Computed properties of ZrWRu2 (P4/mmm)

ZrWRu2 was modelled from ZrMoRu2 (P4/mmm; itself made from TaRu by substitution) by replacing Mo by W.

PBE: plane-wave DFT (VASP), gave the structure
MACE-MPA-0: machine-learned potential, relaxed for itself

Computing times, on virtual CPUs of a shared server
Method | k-points | One run
PBE (VASP) | 13×13×6 | not given
r2SCAN (Quantum ESPRESSO) | 13×13×6 | 2.7 min on 4 CPUs
MACE-MPA-0 | n/a | under 1 s on 1 CPU
One run is the wall time to compute the 4-atom cell from scratch, at fixed geometry with those k-points, plus any analysis of its bands, orbitals and charges, which differs between methods.

The density of states is a broadened average over interpolated bands, and can be 20% or more from the value at the Fermi level itself. The Fermi velocity is from interpolated bands, which at times puts it 10 to 20% too low.

Tetragonal, P4/mmm (No. 123), with a = 3.045 Å, c = 7.121 Å
Zr 1c (1/2, 1/2, 0)
W 1d (1/2, 1/2, 1/2)
Ru 2g (0, 0, 0.282)

Property | PBE | MACE-MPA-0
Formation energy (eV/atom) | −0.158 | −0.144
Volume per atom (Å³) | 16.50 | 16.56
Bulk modulus (GPa) | n/a | 194
Density of states at E_F (states/eV per atom) | 1.00 | n/a
Mean Fermi velocity (10⁵ m/s) | 3.4 | n/a

It has no band gap in PBE, and the states at the Fermi level are mainly Ru d and W d.

At 0 K, MACE-MPA-0 finds it unstable, with imaginary vibration in a supercell of 64 atoms (down to 28i cm⁻¹).